Relaxed structures: C12H10N2Te2

Hydrostatic pressure was applied to C12H10N2Te2. The atoms and the lattice relaxed at each pressure.

C12H10N2Te2 (P1), relaxed in rVV10 (VASP):
26
Lattice="5.2102 0.0312 0.003 -1.5177 6.8878 -0.0602 -0.2576 -2.733 8.3668" pbc="T T T"
C 3.886 1.393 0.069
C 1.921 3.111 1.021
C 3.569 1.436 1.442
C 0.858 3.947 1.453
N -0.033 4.616 1.811
C 2.592 2.295 1.957
Te 4.733 -0.04 2.45
C 2.278 2.332 3.431
H 1.273 2.741 3.595
H 2.241 1.295 3.803
H 3.343 4.181 3.907
H 0.989 5.364 4.137
H -0.898 2.687 4.176
C 3.301 3.139 4.25
C 2.248 -1.455 5.262
H 1.253 -0.992 5.33
H 3.01 3.123 5.31
H 3.357 0.399 5.595
H 0.666 4.414 5.609
H 4.29 -1.062 5.894
C 3.291 -0.614 6.022
N 0.585 1.791 6.357
C 1.233 1.151 7.094
C 2.993 -0.517 7.497
C 1.99 0.346 7.993
Te -1.644 3.983 8.042

C12H10N2Te2 (P1), relaxed in LDA (VASP):
26
Lattice="5.162 0.0178 0.0542 -1.5193 6.6175 -0.0619 -0.1681 -2.6098 8.1789" pbc="T T T"
C 3.865 1.322 0.092
C 1.893 2.992 1.037
C 3.553 1.359 1.455
C 0.836 3.81 1.472
N -0.05 4.476 1.827
C 2.568 2.192 1.964
Te 4.736 -0.077 2.423
C 2.259 2.223 3.418
H 1.248 2.638 3.587
H 2.206 1.176 3.784
H 3.335 4.054 3.882
H 1.026 5.148 4.003
H -0.872 2.556 4.106
C 3.275 3.006 4.226
C 2.307 -1.402 5.143
H 1.305 -0.939 5.226
H 2.985 2.998 5.295
H 3.419 0.442 5.454
H 0.725 4.186 5.485
H 4.349 -1.033 5.752
C 3.343 -0.579 5.884
N 0.643 1.777 6.209
C 1.293 1.143 6.941
C 3.054 -0.484 7.34
C 2.049 0.356 7.833
Te -1.524 3.839 7.829

C12H10N2Te2 (P1), at 1.5 GPa, relaxed in r2SCAN+D3(BJ) (our DFT code):
26
Lattice="5.1187 -0.0464 0.0404 -1.5906 6.6594 -0.0466 -0.1563 -2.6053 8.1872" pbc="T T T"
C 3.818 1.293 0.093
C 1.85 2.988 1.022
C 0.781 3.81 1.433
C 3.495 1.345 1.455
N -0.11 4.464 1.774
C 2.521 2.197 1.961
Te 4.648 -0.095 2.456
C 2.203 2.236 3.422
H 1.22 2.677 3.581
H 2.128 1.207 3.783
H 3.315 4.028 3.913
H 0.895 5.138 4.038
H -0.89 2.59 4.125
C 3.241 2.994 4.242
C 2.26 -1.453 5.148
H 1.275 -0.995 5.245
H 2.951 2.974 5.293
H 3.374 0.385 5.445
H 0.621 4.196 5.511
H 4.296 -1.068 5.749
C 3.309 -0.616 5.878
N 0.584 1.71 6.193
C 1.247 1.108 6.928
C 3.024 -0.509 7.343
C 2.023 0.34 7.828
Te -1.613 3.883 7.906

C12H10N2Te2 (P1), at 1.5 GPa, relaxed in rVV10 (our DFT code):
26
Lattice="5.12 -0.0544 0.0556 -1.6015 6.6676 -0.0466 -0.1282 -2.6014 8.2224" pbc="T T T"
C 3.817 1.289 0.098
C 1.847 2.993 1.04
C 3.5 1.335 1.468
C 0.777 3.821 1.463
N -0.118 4.479 1.816
C 2.523 2.19 1.98
Te 4.666 -0.128 2.474
C 2.206 2.227 3.451
H 1.22 2.678 3.615
H 2.123 1.191 3.813
H 3.345 4.021 3.948
H -0.87 2.573 4.147
H 0.892 5.167 4.051
C 3.258 2.979 4.277
C 2.27 -1.444 5.17
H 1.278 -0.982 5.275
H 2.964 2.961 5.335
H 3.407 0.395 5.472
H 0.62 4.202 5.523
H 4.323 -1.077 5.77
C 3.333 -0.614 5.905
N 0.577 1.748 6.252
C 1.258 1.133 6.975
C 3.051 -0.501 7.379
C 2.043 0.353 7.87
Te -1.576 3.88 7.9

C12H10N2Te2 (P1), at 3 GPa, relaxed in r2SCAN+D3(BJ) (our DFT code):
26
Lattice="5.0339 -0.0951 0.0593 -1.6269 6.5106 -0.0471 -0.0972 -2.5332 8.0742" pbc="T T T"
C 3.766 1.229 0.095
C 1.792 2.906 1.023
C 0.716 3.712 1.434
C 3.438 1.271 1.456
N -0.188 4.345 1.776
C 2.459 2.113 1.959
Te 4.586 -0.169 2.446
C 2.138 2.147 3.414
H 1.156 2.588 3.573
H 2.06 1.118 3.77
H 3.255 3.93 3.908
H 0.835 4.987 3.954
H -0.87 2.54 4.094
C 3.178 2.896 4.232
C 2.251 -1.445 5.065
H 1.272 -0.98 5.17
H 3.378 0.389 5.341
H 2.889 2.872 5.282
H 0.574 4.06 5.435
H 4.294 -1.067 5.637
C 3.311 -0.611 5.772
N 0.556 1.689 6.102
C 1.24 1.096 6.824
C 3.036 -0.498 7.234
C 2.028 0.339 7.718
Te -1.56 3.79 7.779

C12H10N2Te2 (P1), at 3 GPa, relaxed in rVV10 (our DFT code):
26
Lattice="5.0446 -0.1007 0.0702 -1.6374 6.52 -0.0511 -0.0777 -2.5364 8.1248" pbc="T T T"
C 3.774 1.222 0.097
C 1.792 2.908 1.039
C 3.444 1.256 1.465
C 0.714 3.714 1.463
N -0.197 4.349 1.816
C 2.461 2.1 1.974
Te 4.605 -0.207 2.465
C 2.142 2.134 3.44
H 1.157 2.586 3.604
H 2.056 1.097 3.795
H 3.284 3.918 3.944
H 0.831 5.035 3.965
H -0.861 2.514 4.12
C 3.194 2.876 4.266
C 2.261 -1.426 5.091
H 1.278 -0.951 5.208
H 2.901 2.854 5.323
H 3.427 0.401 5.382
H 0.567 4.074 5.439
H 4.321 -1.084 5.672
C 3.339 -0.607 5.813
N 0.556 1.729 6.175
C 1.254 1.12 6.887
C 3.061 -0.498 7.285
C 2.047 0.347 7.775
Te -1.531 3.782 7.79

C12H10N2Te2 (P1), at 4.5 GPa, relaxed in LDA (VASP):
26
Lattice="4.9136 -0.1548 0.1018 -1.6723 6.2064 -0.0646 0.0107 -2.4081 7.886" pbc="T T T"
C 3.702 1.114 0.098
C 1.709 2.748 1.033
C 0.624 3.52 1.448
C 3.358 1.123 1.451
N -0.312 4.119 1.79
C 2.37 1.943 1.955
Te 4.512 -0.318 2.415
C 2.05 1.965 3.399
H 1.056 2.415 3.568
H 1.959 0.919 3.752
H 0.762 4.745 3.77
H 3.191 3.739 3.877
H -0.825 2.379 4.028
C 3.092 2.692 4.204
C 2.259 -1.386 4.922
H 1.274 -0.902 5.055
H 3.433 0.432 5.178
H 2.807 2.68 5.272
H 0.526 3.794 5.266
H 4.325 -1.066 5.455
C 3.34 -0.584 5.606
N 0.538 1.682 5.983
C 1.264 1.088 6.674
C 3.083 -0.481 7.059
C 2.065 0.337 7.548
Te -1.417 3.596 7.516
